Relaxed structures: TiCu2

Films of TiCu2 with (010) faces were cut to different thicknesses. Each has the bulk's composition, and bare surfaces. The in-plane lattice was held at the bulk's, and all atoms relaxed.

TiCu2 (Cmcm), relaxed in PBEsol:
{"group": "Cmcm", "cell": {"a": 7.857, "b": 4.51, "c": 4.348}, "sites": [["Cu", "8g", 0.1727, 0.3115, 0.25], ["Ti", "4c", 0, 0.2092, 0.75]]}

The (010) surface of TiCu2 (Cmcm), 4.5 Å film, relaxed in PBEsol:
12
Lattice="4.3477 0 0 0 7.8575 0 0 0 15.8091" pbc="T T F"
Ti 1.087 0 6.737
Ti 3.261 3.929 6.737
Cu 3.261 1.298 6.876
Cu 1.087 2.631 6.876
Cu 1.087 5.227 6.876
Cu 3.261 6.559 6.876
Cu 1.087 1.298 8.933
Cu 3.261 2.631 8.933
Cu 3.261 5.227 8.933
Cu 1.087 6.559 8.933
Ti 3.261 0 9.072
Ti 1.087 3.929 9.072

The (010) surface of TiCu2 (Cmcm), 6.8 Å film, relaxed in PBEsol:
18
Lattice="4.3477 0 0 0 7.8575 0 0 0 18.0642" pbc="T T F"
Ti 1.087 0 6.666
Cu 1.087 2.605 6.804
Ti 3.261 3.929 6.79
Cu 1.087 5.253 6.804
Cu 3.261 1.331 6.961
Cu 3.261 6.526 6.961
Cu 1.087 1.299 8.919
Cu 1.087 6.558 8.919
Ti 1.087 3.929 8.967
Ti 3.261 0 9.097
Cu 3.261 2.63 9.145
Cu 3.261 5.228 9.145
Cu 1.087 2.598 11.103
Cu 1.087 5.26 11.103
Ti 1.087 0 11.274
Cu 3.261 1.324 11.261
Cu 3.261 6.534 11.261
Ti 3.261 3.929 11.399

The (010) surface of TiCu2 (Cmcm), 9.0 Å film, relaxed in PBEsol:
24
Lattice="4.3477 0 0 0 7.8575 0 0 0 20.3193" pbc="T T F"
Ti 1.087 0 6.661
Cu 1.087 2.601 6.741
Cu 1.087 5.257 6.741
Ti 3.261 3.929 6.858
Cu 3.261 1.337 6.998
Cu 3.261 6.52 6.998
Cu 1.087 1.322 8.869
Ti 1.087 3.929 8.904
Cu 1.087 6.536 8.869
Ti 3.261 0 9.13
Cu 3.261 2.588 9.233
Cu 3.261 5.269 9.233
Cu 1.087 2.588 11.086
Cu 1.087 5.269 11.086
Ti 1.087 0 11.189
Ti 3.261 3.929 11.416
Cu 3.261 1.322 11.45
Cu 3.261 6.536 11.45
Cu 1.087 1.337 13.321
Cu 1.087 6.52 13.321
Ti 1.087 3.929 13.461
Cu 3.261 2.601 13.579
Cu 3.261 5.257 13.579
Ti 3.261 0 13.659

The (010) surface of TiCu2 (Cmcm), 11.3 Å film, relaxed in PBEsol:
30
Lattice="4.3477 0 0 0 7.8575 0 0 0 22.5744" pbc="T T F"
Ti 1.087 0 6.648
Cu 1.087 2.604 6.72
Cu 1.087 5.253 6.72
Ti 3.261 3.929 6.872
Cu 3.261 1.335 7.015
Cu 3.261 6.522 7.015
Cu 1.087 1.321 8.838
Cu 1.087 6.537 8.838
Ti 1.087 3.929 8.897
Ti 3.261 0 9.162
Cu 3.261 2.584 9.261
Cu 3.261 5.273 9.261
Ti 1.087 0 11.146
Cu 1.087 2.573 11.062
Cu 1.087 5.284 11.062
Ti 3.261 3.929 11.428
Cu 3.261 1.355 11.512
Cu 3.261 6.502 11.512
Cu 1.087 1.345 13.313
Cu 1.087 6.513 13.313
Ti 1.087 3.929 13.412
Ti 3.261 0 13.678
Cu 3.261 2.608 13.737
Cu 3.261 5.249 13.737
Cu 1.087 2.593 15.559
Cu 1.087 5.264 15.559
Ti 1.087 0 15.702
Cu 3.261 1.324 15.855
Ti 3.261 3.929 15.927
Cu 3.261 6.533 15.855
